Relaxed structures: Sn3Ge5

In Sn3Ge5, every Sn atom was replaced by Si or Pb. Each began in the structure of Sn3Ge5, and the atoms and the lattice relaxed within its symmetry.

Si3Ge5 (P3m1), relaxed in PBEsol (GPAW):
{"group": "P3m1", "cell": {"a": 3.942, "c": 12.942}, "sites": [["Ge", "1a", 0, 0, 0.5892], ["Ge", "1a", 0, 0, 0.9117], ["Ge", "1b", "1/3", "2/3", 0.3424], ["Ge", "1c", "2/3", "1/3", 0.6551], ["Ge", "1c", "2/3", "1/3", 0.8457], ["Si", "1a", 0, 0, 0.0974], ["Si", "1a", 0, 0, 0.4041], ["Si", "1b", "1/3", "2/3", 0.1545]]}

Pb3Ge5 (P3m1), unstable to distortion according to a learned potential, relaxed in PBEsol (GPAW):
{"group": "P3m1", "cell": {"a": 3.883, "c": 17.099}, "sites": [["Ge", "1a", 0, 0, 0.6133], ["Ge", "1a", 0, 0, 0.8667], ["Ge", "1b", "1/3", "2/3", 0.3624], ["Ge", "1c", "2/3", "1/3", 0.6661], ["Ge", "1c", "2/3", "1/3", 0.8106], ["Pb", "1a", 0, 0, 0.0307], ["Pb", "1a", 0, 0, 0.454], ["Pb", "1b", "1/3", "2/3", 0.1962]]}

Pb3Ge5 (P3m1), held on the lattice of Sn3Ge5, relaxed in PBEsol (GPAW):
{"group": "P3m1", "cell": {"a": 4.226, "c": 14.027}, "sites": [["Ge", "1a", 0, 0, 0.6167], ["Ge", "1a", 0, 0, 0.874], ["Ge", "1b", "1/3", "2/3", 0.3576], ["Ge", "1c", "2/3", "1/3", 0.6581], ["Ge", "1c", "2/3", "1/3", 0.8332], ["Pb", "1a", 0, 0, 0.0632], ["Pb", "1a", 0, 0, 0.427], ["Pb", "1b", "1/3", "2/3", 0.1701]]}
